Relaxed structures: ZnInAsSe

In ZnInAsSe, one Zn atom in 7 was replaced by Ga or Cd. All runs used one cell of 28 atoms, in which the atoms and the lattice relaxed.

ZnInAsSe (R3m), relaxed in r2SCAN+D4 (our DFT code):
{"group": "R3m", "cell": {"a": 4.176, "c": 20.298}, "sites": [["As", "3a", 0, 0, 0.1193], ["In", "3a", 0, 0, 0.497], ["Se", "3a", 0, 0, 0.6279], ["Zn", "3a", 0, 0, 0]]}

ZnInAsSe (R3m), relaxed in LDA (CP2K):
{"group": "R3m", "cell": {"a": 4.138, "c": 20.141}, "sites": [["As", "3a", 0, 0, 0.1188], ["In", "3a", 0, 0, 0.4975], ["Se", "3a", 0, 0, 0.6284], ["Zn", "3a", 0, 0, 0.9995]]}

Ga substituting for Zn in ZnInAsSe (R3m), 1 in 7, relaxed in r2SCAN (our DFT code):
{"group": "R3", "cell": {"a": 11.162, "c": 20.37}, "sites": [["As", "3a", 0, 0, 0.8803], ["As", "9b", 0.0476, 0.8103, 0.5475], ["As", "9b", 0.1435, 0.4294, 0.8798], ["Ga", "3a", 0, 0, 0.0036], ["In", "3a", 0, 0, 0.5028], ["In", "9b", 0.048, 0.8085, 0.1698], ["In", "9b", 0.1416, 0.4269, 0.5033], ["Se", "3a", 0, 0, 0.372], ["Se", "9b", 0.0506, 0.8005, 0.0387], ["Se", "9b", 0.1405, 0.4298, 0.3721], ["Zn", "9b", 0.0428, 0.8098, 0.6668], ["Zn", "9b", 0.1432, 0.4327, 0.9993]]}

Ga substituting for Zn in ZnInAsSe (R3m), 1 in 7, relaxed in PBEsol (our DFT code):
{"group": "R3", "cell": {"a": 11.102, "c": 20.294}, "sites": [["As", "3a", 0, 0, 0.1204], ["As", "9b", 0.0477, 0.2376, 0.7862], ["As", "9b", 0.1435, 0.7141, 0.1188], ["Ga", "3a", 0, 0, 0.9975], ["In", "3a", 0, 0, 0.4975], ["In", "9b", 0.0483, 0.2404, 0.1639], ["In", "9b", 0.1422, 0.7147, 0.4969], ["Se", "3a", 0, 0, 0.6283], ["Se", "9b", 0.0445, 0.2371, 0.295], ["Se", "9b", 0.1356, 0.7168, 0.6283], ["Zn", "9b", 0.044, 0.2344, 0.6667], ["Zn", "9b", 0.1433, 0.7103, 0.9994]]}

Ga substituting for Zn in ZnInAsSe (R3m), 1 in 7, relaxed in r2SCAN+D4 (our DFT code):
{"group": "R3", "cell": {"a": 11.121, "c": 20.293}, "sites": [["As", "3a", 0, 0, 0.8805], ["As", "9b", 0.0476, 0.8103, 0.5475], ["As", "9b", 0.1435, 0.4294, 0.8798], ["Ga", "3a", 0, 0, 0.0038], ["In", "3a", 0, 0, 0.5026], ["In", "9b", 0.048, 0.8085, 0.1697], ["In", "9b", 0.1417, 0.427, 0.5033], ["Se", "3a", 0, 0, 0.3718], ["Se", "9b", 0.0507, 0.8003, 0.0386], ["Se", "9b", 0.1403, 0.4299, 0.372], ["Zn", "9b", 0.0426, 0.8097, 0.6669], ["Zn", "9b", 0.1431, 0.4327, 0.9994]]}

Ga substituting for Zn in ZnInAsSe (R3m), 1 in 7, relaxed in LDA (CP2K):
{"group": "R3", "cell": {"a": 11.017, "c": 20.151}, "sites": [["As", "3a", 0, 0, 0.8798], ["As", "9b", 0.0474, 0.8102, 0.548], ["As", "9b", 0.1435, 0.4291, 0.8806], ["Ga", "3a", 0, 0, 0.0028], ["In", "3a", 0, 0, 0.5024], ["In", "9b", 0.0481, 0.8088, 0.1695], ["In", "9b", 0.1413, 0.4263, 0.5027], ["Se", "3a", 0, 0, 0.3715], ["Se", "9b", 0.0502, 0.8021, 0.0382], ["Se", "9b", 0.1409, 0.4296, 0.3715], ["Zn", "9b", 0.0437, 0.81, 0.6674], ["Zn", "9b", 0.1428, 0.4323, 0.0001]]}

Cd substituting for Zn in ZnInAsSe (R3m), 1 in 7, relaxed in r2SCAN (our DFT code):
{"group": "R3", "cell": {"a": 11.14, "c": 20.478}, "sites": [["As", "3a", 0, 0, 0.8733], ["As", "9b", 0.049, 0.8111, 0.5483], ["As", "9b", 0.1433, 0.4288, 0.8803], ["Cd", "3a", 0, 0, 0.0001], ["In", "3a", 0, 0, 0.5035], ["In", "9b", 0.0483, 0.8079, 0.1711], ["In", "9b", 0.1407, 0.4261, 0.5017], ["Se", "3a", 0, 0, 0.3727], ["Se", "9b", 0.0507, 0.7981, 0.0412], ["Se", "9b", 0.14, 0.4278, 0.3715], ["Zn", "9b", 0.0445, 0.8099, 0.6671], ["Zn", "9b", 0.1446, 0.4319, 0.9992]]}

Cd substituting for Zn in ZnInAsSe (R3m), 1 in 7, relaxed in PBEsol (our DFT code):
{"group": "R3", "cell": {"a": 11.082, "c": 20.377}, "sites": [["As", "3a", 0, 0, 0.1263], ["As", "9b", 0.0479, 0.2379, 0.7861], ["As", "9b", 0.1444, 0.7156, 0.118], ["Cd", "3a", 0, 0, 0.9996], ["In", "3a", 0, 0, 0.4968], ["In", "9b", 0.0481, 0.2407, 0.1653], ["In", "9b", 0.1413, 0.715, 0.496], ["Se", "3a", 0, 0, 0.6277], ["Se", "9b", 0.0457, 0.2389, 0.2956], ["Se", "9b", 0.1318, 0.7173, 0.6259], ["Zn", "9b", 0.0459, 0.2348, 0.667], ["Zn", "9b", 0.1433, 0.7112, 0.9991]]}

Cd substituting for Zn in ZnInAsSe (R3m), 1 in 7, relaxed in r2SCAN+D4 (our DFT code):
{"group": "R3", "cell": {"a": 11.099, "c": 20.404}, "sites": [["As", "3a", 0, 0, 0.1267], ["As", "9b", 0.0478, 0.2379, 0.7863], ["As", "9b", 0.1445, 0.7157, 0.1183], ["Cd", "3a", 0, 0, 0.9997], ["In", "3a", 0, 0, 0.4966], ["In", "9b", 0.048, 0.2407, 0.165], ["In", "9b", 0.1412, 0.715, 0.4957], ["Se", "3a", 0, 0, 0.6274], ["Se", "9b", 0.0456, 0.2389, 0.2953], ["Se", "9b", 0.1314, 0.7174, 0.6256], ["Zn", "9b", 0.0459, 0.2347, 0.6674], ["Zn", "9b", 0.1433, 0.7111, 0.9994]]}

Cd substituting for Zn in ZnInAsSe (R3m), 1 in 7, relaxed in LDA (CP2K):
{"group": "R3", "cell": {"a": 10.996, "c": 20.246}, "sites": [["As", "3a", 0, 0, 0.8737], ["As", "9b", 0.0489, 0.8111, 0.5489], ["As", "9b", 0.1434, 0.4288, 0.8808], ["Cd", "3a", 0, 0, 0.0002], ["In", "3a", 0, 0, 0.503], ["In", "9b", 0.0484, 0.808, 0.1705], ["In", "9b", 0.1406, 0.4258, 0.5012], ["Se", "3a", 0, 0, 0.3721], ["Se", "9b", 0.0508, 0.7983, 0.0406], ["Se", "9b", 0.1401, 0.4279, 0.371], ["Zn", "9b", 0.0445, 0.81, 0.6678], ["Zn", "9b", 0.1443, 0.432, 0.9998]]}
